Relaxed structures: CH3Cl

Hydrostatic pressure was applied to CH3Cl. The atoms and the lattice relaxed at each pressure.

CH3Cl (Cmc21), relaxed in HSE06+D3 (VASP):
{"group": "Cmc2_1", "cell": {"a": 6.378, "b": 5.076, "c": 7.593}, "sites": [["C", "4a", 0, 0.3763, 0.0761], ["Cl", "4a", 0, 0.1363, 0.246], ["H", "4a", 0, 0.4297, 0.6364], ["H", "8b", 0.1403, 0.349, 0.9969]]}

CH3Cl (Cmc21), relaxed in rVV10 (our DFT code):
{"group": "Cmc2_1", "cell": {"a": 6.203, "b": 4.934, "c": 7.378}, "sites": [["C", "4a", 0, 0.3807, 0.0743], ["Cl", "4a", 0, 0.1263, 0.2523], ["H", "4a", 0, 0.4203, 0.639], ["H", "8b", 0.1456, 0.351, 0.9933]]}

CH3Cl (Cmc21), relaxed in r2SCAN+D3(BJ) (our DFT code):
{"group": "Cmc2_1", "cell": {"a": 6.245, "b": 4.958, "c": 7.378}, "sites": [["C", "4a", 0, 0.3797, 0.0748], ["Cl", "4a", 0, 0.1286, 0.2502], ["H", "4a", 0, 0.4237, 0.6392], ["H", "8b", 0.1436, 0.3512, 0.9941]]}

CH3Cl (Cmc21), relaxed in LDA (Quantum ESPRESSO):
{"group": "Cmc2_1", "cell": {"a": 5.939, "b": 4.721, "c": 7.081}, "sites": [["C", "4a", 0, 0.3809, 0.0756], ["Cl", "4a", 0, 0.1197, 0.256], ["H", "4a", 0, 0.4079, 0.6425], ["H", "8b", 0.1533, 0.3526, 0.9891]]}

CH3Cl (Cmc21), relaxed in vdW-DF3-opt2 (Quantum ESPRESSO):
{"group": "Cmc2_1", "cell": {"a": 6.187, "b": 4.929, "c": 7.354}, "sites": [["C", "4a", 0, 0.3802, 0.0748], ["Cl", "4a", 0, 0.126, 0.2519], ["H", "4a", 0, 0.4191, 0.6403], ["H", "8b", 0.1471, 0.3511, 0.9926]]}

CH3Cl (Cmc21), relaxed in r2SCAN+rVV10 (VASP):
{"group": "Cmc2_1", "cell": {"a": 6.169, "b": 4.908, "c": 7.309}, "sites": [["C", "4a", 0, 0.3799, 0.0748], ["Cl", "4a", 0, 0.1259, 0.2511], ["H", "4a", 0, 0.4211, 0.6403], ["H", "8b", 0.1457, 0.3515, 0.993]]}

CH3Cl (Cmc21), relaxed in optB88-vdW (SIESTA):
{"group": "Cmc2_1", "cell": {"a": 6.234, "b": 4.957, "c": 7.377}, "sites": [["C", "4a", 0, 0.3792, 0.0747], ["Cl", "4a", 0, 0.1238, 0.2533], ["H", "4a", 0, 0.4175, 0.6414], ["H", "8b", 0.1488, 0.3495, 0.9914]]}

CH3Cl (Cmc21), at 1.5 GPa, relaxed in HSE06+D3 (VASP):
{"group": "Cmc2_1", "cell": {"a": 6.081, "b": 4.854, "c": 7.274}, "sites": [["C", "4a", 0, 0.3786, 0.0755], ["Cl", "4a", 0, 0.1268, 0.2516], ["H", "4a", 0, 0.4193, 0.6392], ["H", "8b", 0.1471, 0.3505, 0.993]]}

CH3Cl (Cmc21), at 1.5 GPa, relaxed in rVV10 (our DFT code):
{"group": "Cmc2_1", "cell": {"a": 5.981, "b": 4.78, "c": 7.164}, "sites": [["C", "4a", 0, 0.3844, 0.074], ["Cl", "4a", 0, 0.1207, 0.2557], ["H", "4a", 0, 0.4111, 0.6415], ["H", "8b", 0.151, 0.3544, 0.9906]]}

CH3Cl (Cmc21), at 1.5 GPa, relaxed in r2SCAN+D3(BJ) (our DFT code):
{"group": "Cmc2_1", "cell": {"a": 5.989, "b": 4.783, "c": 7.134}, "sites": [["C", "4a", 0, 0.3836, 0.0744], ["Cl", "4a", 0, 0.1221, 0.2541], ["H", "4a", 0, 0.4136, 0.6419], ["H", "8b", 0.1497, 0.3547, 0.991]]}

CH3Cl (Cmc21), at 1.5 GPa, relaxed in LDA (Quantum ESPRESSO):
{"group": "Cmc2_1", "cell": {"a": 5.776, "b": 4.615, "c": 6.913}, "sites": [["C", "4a", 0, 0.3839, 0.0753], ["Cl", "4a", 0, 0.1156, 0.2586], ["H", "4a", 0, 0.401, 0.6448], ["H", "8b", 0.1576, 0.3556, 0.9868]]}

CH3Cl (Cmc21), at 1.5 GPa, relaxed in vdW-DF3-opt2 (Quantum ESPRESSO):
{"group": "Cmc2_1", "cell": {"a": 5.954, "b": 4.763, "c": 7.127}, "sites": [["C", "4a", 0, 0.3845, 0.0744], ["Cl", "4a", 0, 0.1203, 0.2556], ["H", "4a", 0, 0.4088, 0.6429], ["H", "8b", 0.1528, 0.3549, 0.9897]]}

CH3Cl (Cmc21), at 1.5 GPa, relaxed in r2SCAN+rVV10 (VASP):
{"group": "Cmc2_1", "cell": {"a": 5.95, "b": 4.757, "c": 7.098}, "sites": [["C", "4a", 0, 0.3838, 0.0745], ["Cl", "4a", 0, 0.1208, 0.2544], ["H", "4a", 0, 0.4118, 0.6428], ["H", "8b", 0.1511, 0.3552, 0.9903]]}

CH3Cl (Cmc21), at 1.5 GPa, relaxed in optB88-vdW (SIESTA):
{"group": "Cmc2_1", "cell": {"a": 6.001, "b": 4.802, "c": 7.164}, "sites": [["C", "4a", 0, 0.3839, 0.0743], ["Cl", "4a", 0, 0.1193, 0.2567], ["H", "4a", 0, 0.4073, 0.6438], ["H", "8b", 0.1544, 0.3538, 0.9887]]}

CH3Cl (Cmc21), at 3 GPa, relaxed in HSE06+D3 (VASP):
{"group": "Cmc2_1", "cell": {"a": 5.913, "b": 4.729, "c": 7.096}, "sites": [["C", "4a", 0, 0.381, 0.0753], ["Cl", "4a", 0, 0.1218, 0.2545], ["H", "4a", 0, 0.4124, 0.6411], ["H", "8b", 0.1512, 0.3526, 0.9907]]}

CH3Cl (Cmc21), at 3 GPa, relaxed in rVV10 (our DFT code):
{"group": "Cmc2_1", "cell": {"a": 5.848, "b": 4.69, "c": 7.028}, "sites": [["C", "4a", 0, 0.3868, 0.0737], ["Cl", "4a", 0, 0.1174, 0.2577], ["H", "4a", 0, 0.4055, 0.6431], ["H", "8b", 0.1543, 0.3567, 0.9888]]}

CH3Cl (Cmc21), at 3 GPa, relaxed in r2SCAN+D3(BJ) (our DFT code):
{"group": "Cmc2_1", "cell": {"a": 5.843, "b": 4.684, "c": 6.99}, "sites": [["C", "4a", 0, 0.386, 0.0741], ["Cl", "4a", 0, 0.1184, 0.2564], ["H", "4a", 0, 0.4076, 0.6436], ["H", "8b", 0.1533, 0.3569, 0.9891]]}

CH3Cl (Cmc21), at 3 GPa, relaxed in LDA (Quantum ESPRESSO):
{"group": "Cmc2_1", "cell": {"a": 5.665, "b": 4.54, "c": 6.806}, "sites": [["C", "4a", 0, 0.3858, 0.0752], ["Cl", "4a", 0, 0.1128, 0.2603], ["H", "4a", 0, 0.3961, 0.6462], ["H", "8b", 0.1607, 0.3573, 0.9853]]}

CH3Cl (Cmc21), at 3 GPa, relaxed in vdW-DF3-opt2 (Quantum ESPRESSO):
{"group": "Cmc2_1", "cell": {"a": 5.813, "b": 4.668, "c": 6.986}, "sites": [["C", "4a", 0, 0.3869, 0.0741], ["Cl", "4a", 0, 0.1168, 0.2579], ["H", "4a", 0, 0.4028, 0.6446], ["H", "8b", 0.1564, 0.3572, 0.9878]]}

CH3Cl (Cmc21), at 3 GPa, relaxed in r2SCAN+rVV10 (VASP):
{"group": "Cmc2_1", "cell": {"a": 5.816, "b": 4.667, "c": 6.965}, "sites": [["C", "4a", 0, 0.3862, 0.0743], ["Cl", "4a", 0, 0.1176, 0.2566], ["H", "4a", 0, 0.4061, 0.6444], ["H", "8b", 0.1544, 0.3574, 0.9886]]}

CH3Cl (Cmc21), at 3 GPa, relaxed in optB88-vdW (SIESTA):
{"group": "Cmc2_1", "cell": {"a": 5.862, "b": 4.706, "c": 7.035}, "sites": [["C", "4a", 0, 0.3871, 0.0741], ["Cl", "4a", 0, 0.1167, 0.2588], ["H", "4a", 0, 0.4006, 0.6453], ["H", "8b", 0.1579, 0.3566, 0.987]]}

CH3Cl (Cmc21), at 4.5 GPa, relaxed in HSE06+D3 (VASP):
{"group": "Cmc2_1", "cell": {"a": 5.793, "b": 4.642, "c": 6.968}, "sites": [["C", "4a", 0, 0.3829, 0.0751], ["Cl", "4a", 0, 0.1184, 0.2566], ["H", "4a", 0, 0.4071, 0.6426], ["H", "8b", 0.1542, 0.3543, 0.989]]}

CH3Cl (Cmc21), at 4.5 GPa, relaxed in rVV10 (our DFT code):
{"group": "Cmc2_1", "cell": {"a": 5.749, "b": 4.622, "c": 6.929}, "sites": [["C", "4a", 0, 0.3885, 0.0736], ["Cl", "4a", 0, 0.115, 0.2593], ["H", "4a", 0, 0.4012, 0.6444], ["H", "8b", 0.1568, 0.3583, 0.9875]]}

CH3Cl (Cmc21), at 4.5 GPa, relaxed in r2SCAN+D3(BJ) (our DFT code):
{"group": "Cmc2_1", "cell": {"a": 5.739, "b": 4.612, "c": 6.884}, "sites": [["C", "4a", 0, 0.3879, 0.0739], ["Cl", "4a", 0, 0.1159, 0.2581], ["H", "4a", 0, 0.4031, 0.645], ["H", "8b", 0.156, 0.3588, 0.9877]]}

CH3Cl (Cmc21), at 4.5 GPa, relaxed in LDA (Quantum ESPRESSO):
{"group": "Cmc2_1", "cell": {"a": 5.583, "b": 4.485, "c": 6.719}, "sites": [["C", "4a", 0, 0.3874, 0.075], ["Cl", "4a", 0, 0.1107, 0.2616], ["H", "4a", 0, 0.3923, 0.6475], ["H", "8b", 0.163, 0.3589, 0.9841]]}

CH3Cl (Cmc21), at 4.5 GPa, relaxed in vdW-DF3-opt2 (Quantum ESPRESSO):
{"group": "Cmc2_1", "cell": {"a": 5.712, "b": 4.598, "c": 6.883}, "sites": [["C", "4a", 0, 0.3887, 0.074], ["Cl", "4a", 0, 0.1143, 0.2595], ["H", "4a", 0, 0.3984, 0.6459], ["H", "8b", 0.1591, 0.3588, 0.9865]]}

CH3Cl (Cmc21), at 4.5 GPa, relaxed in r2SCAN+rVV10 (VASP):
{"group": "Cmc2_1", "cell": {"a": 5.717, "b": 4.599, "c": 6.866}, "sites": [["C", "4a", 0, 0.388, 0.0741], ["Cl", "4a", 0, 0.1154, 0.2582], ["H", "4a", 0, 0.4017, 0.6455], ["H", "8b", 0.157, 0.359, 0.9873]]}

CH3Cl (Cmc21), at 4.5 GPa, relaxed in optB88-vdW (SIESTA):
{"group": "Cmc2_1", "cell": {"a": 5.762, "b": 4.639, "c": 6.932}, "sites": [["C", "4a", 0, 0.3893, 0.0739], ["Cl", "4a", 0, 0.1146, 0.2602], ["H", "4a", 0, 0.3961, 0.6468], ["H", "8b", 0.1606, 0.3588, 0.9857]]}

CH3Cl (Cmc21), at 6 GPa, relaxed in HSE06+D3 (VASP):
{"group": "Cmc2_1", "cell": {"a": 5.699, "b": 4.577, "c": 6.866}, "sites": [["C", "4a", 0, 0.3845, 0.0749], ["Cl", "4a", 0, 0.1158, 0.2581], ["H", "4a", 0, 0.4031, 0.6439], ["H", "8b", 0.1566, 0.3559, 0.9877]]}

CH3Cl (Cmc21), at 6 GPa, relaxed in rVV10 (our DFT code):
{"group": "Cmc2_1", "cell": {"a": 5.671, "b": 4.568, "c": 6.848}, "sites": [["C", "4a", 0, 0.3899, 0.0735], ["Cl", "4a", 0, 0.1131, 0.2605], ["H", "4a", 0, 0.3978, 0.6454], ["H", "8b", 0.1589, 0.3597, 0.9865]]}

CH3Cl (Cmc21), at 6 GPa, relaxed in r2SCAN+D3(BJ) (our DFT code):
{"group": "Cmc2_1", "cell": {"a": 5.656, "b": 4.556, "c": 6.8}, "sites": [["C", "4a", 0, 0.3894, 0.0738], ["Cl", "4a", 0, 0.1139, 0.2594], ["H", "4a", 0, 0.3994, 0.646], ["H", "8b", 0.1582, 0.3601, 0.9866]]}

CH3Cl (Cmc21), at 6 GPa, relaxed in LDA (Quantum ESPRESSO):
{"group": "Cmc2_1", "cell": {"a": 5.516, "b": 4.441, "c": 6.646}, "sites": [["C", "4a", 0, 0.3887, 0.0749], ["Cl", "4a", 0, 0.1089, 0.2627], ["H", "4a", 0, 0.3893, 0.6486], ["H", "8b", 0.1648, 0.3602, 0.9831]]}

CH3Cl (Cmc21), at 6 GPa, relaxed in vdW-DF3-opt2 (Quantum ESPRESSO):
{"group": "Cmc2_1", "cell": {"a": 5.632, "b": 4.542, "c": 6.799}, "sites": [["C", "4a", 0, 0.3902, 0.0739], ["Cl", "4a", 0, 0.1123, 0.2608], ["H", "4a", 0, 0.3948, 0.647], ["H", "8b", 0.1612, 0.3602, 0.9853]]}

CH3Cl (Cmc21), at 6 GPa, relaxed in r2SCAN+rVV10 (VASP):
{"group": "Cmc2_1", "cell": {"a": 5.639, "b": 4.545, "c": 6.786}, "sites": [["C", "4a", 0, 0.3894, 0.074], ["Cl", "4a", 0, 0.1136, 0.2595], ["H", "4a", 0, 0.3983, 0.6465], ["H", "8b", 0.1591, 0.3602, 0.9862]]}

CH3Cl (Cmc21), at 6 GPa, relaxed in optB88-vdW (SIESTA):
{"group": "Cmc2_1", "cell": {"a": 5.682, "b": 4.583, "c": 6.852}, "sites": [["C", "4a", 0, 0.3908, 0.0738], ["Cl", "4a", 0, 0.1127, 0.2615], ["H", "4a", 0, 0.3926, 0.6478], ["H", "8b", 0.1627, 0.36, 0.9846]]}
